Relaxed structures: Co4Cu3Al7

The amount of Cd in Co4Cu3Al7 was varied, by putting it in place of one Cu atom (next to 3 Al and 9 Cu) in cells of 42 and 28 atoms. In each cell the atoms and the lattice relaxed.

Cd substituting for Cu (next to 3 Al and 9 Cu) in Co4Cu3Al7 (P3m1), 11.1% Cd, spin-polarized, relaxed in PBE:
{"group": "P31m", "cell": {"a": 4.81, "c": 28.284}, "sites": [["Al", "1a", 0, 0, 0.1037], ["Al", "1a", 0, 0, 0.4011], ["Al", "1a", 0, 0, 0.9736], ["Al", "2b", "1/3", "2/3", 0.1037], ["Al", "2b", "1/3", "2/3", 0.4013], ["Al", "2b", "1/3", "2/3", 0.9735], ["Al", "3c", 0, 0.3279, 0.6075], ["Al", "3c", 0, 0.3334, 0.1871], ["Al", "3c", 0, 0.3336, 0.3175], ["Al", "3c", 0, 0.3342, 0.8907], ["Cd", "1a", 0, 0, 0.7918], ["Co", "1a", 0, 0, 0.2523], ["Co", "1a", 0, 0, 0.6812], ["Co", "2b", "1/3", "2/3", 0.2523], ["Co", "2b", "1/3", "2/3", 0.6701], ["Co", "3c", 0, 0.3318, 0.4659], ["Co", "3c", 0, 0.3335, 0.0384], ["Cu", "1a", 0, 0, 0.5365], ["Cu", "2b", "1/3", "2/3", 0.5354], ["Cu", "2b", "1/3", "2/3", 0.82], ["Cu", "3c", 0, 0.493, 0.742]]}

Cd substituting for Cu (next to 3 Al and 9 Cu) in Co4Cu3Al7 (P3m1), 16.7% Cd, spin-polarized, relaxed in PBE:
28
Lattice="1.3808 2.3916 0 1.3808 -2.3916 0 0 0 -57.8208" pbc="T T T"
Co 0 0 -56.206
Al 1.381 0.797 -54.348
Al 0 0 -51.981
Co 1.381 0.797 -50.126
Al 0 0 -48.275
Al 1.381 0.797 -45.906
Co 0 0 -44.066
Cu 1.381 0.797 -42.08
Al 0 0 -40.041
Co 1.381 0.797 -38.18
Cu 0 0 -36.219
Cu 1.381 0.797 -34.203
Al 0 0 -32.184
Al 1.381 0.797 -29.844
Co 0 0 -28.001
Al 1.381 0.797 -26.147
Al 0 0 -23.786
Co 1.381 0.797 -21.933
Al 0 0 -20.082
Al 1.381 0.797 -17.714
Co 0 0 -15.873
Cu 1.381 0.797 -13.886
Al 0 0 -11.846
Co 1.381 0.797 -9.984
Cu 0 0 -8.031
Cd 1.381 0.797 -5.626
Al 0 0 -2.68
Al 1.381 0.797 -0.247
